Relaxed structures: SnO2

Films of SnO2 with (110) faces were cut to different thicknesses. Each has the bulk's composition, and bare surfaces. The in-plane lattice was held at the bulk's, and all atoms relaxed.

The (110) surface of SnO2 (I41/amd), 4.3 Å film, relaxed in PBEsol (VASP):
9
Lattice="5.865 0.0001 0 -2.7482 4.9681 0 0 0 15.8389" pbc="T T F"
O 2.746 1.627 6.365
O 0.371 3.341 6.365
Sn -1.374 2.484 6.612
O -0.347 1.43 7.919
Sn 1.558 2.484 7.919
O 3.464 3.538 7.919
Sn 0 0 9.227
O 1.653 1.023 9.474
O 1.464 3.945 9.474

The (110) surface of SnO2 (I41/amd), 5.7 Å film, relaxed in PBEsol (VASP):
12
Lattice="5.865 0.0001 0 -2.7482 4.9681 0 0 0 17.2584" pbc="T T F"
O 2.799 1.676 6.286
O 0.318 3.292 6.286
Sn -1.374 2.484 6.792
Sn 1.558 2.484 7.723
O -0.284 1.384 8.032
O 3.401 3.584 8.032
O 1.843 1.1 9.226
O 1.274 3.868 9.226
Sn 0 0 9.535
Sn 2.933 0 10.467
O 4.625 0.808 10.972
O -1.508 4.16 10.972

The (110) surface of SnO2 (I41/amd), 7.1 Å film, relaxed in PBEsol (VASP):
15
Lattice="5.865 0.0001 0 -2.7482 4.9681 0 0 0 18.6778" pbc="T T F"
O 2.782 1.624 6.332
O 0.335 3.345 6.332
Sn -1.374 2.484 6.686
Sn 1.558 2.484 7.82
O -0.25 1.393 7.917
O 3.367 3.576 7.917
Sn 0 0 9.339
O 1.855 1.026 9.339
O 1.262 3.942 9.339
O 4.818 0.952 10.761
O -1.702 4.016 10.761
Sn 2.933 0 10.857
Sn -1.374 2.484 11.992
O 2.854 1.494 12.346
O 0.263 3.475 12.346
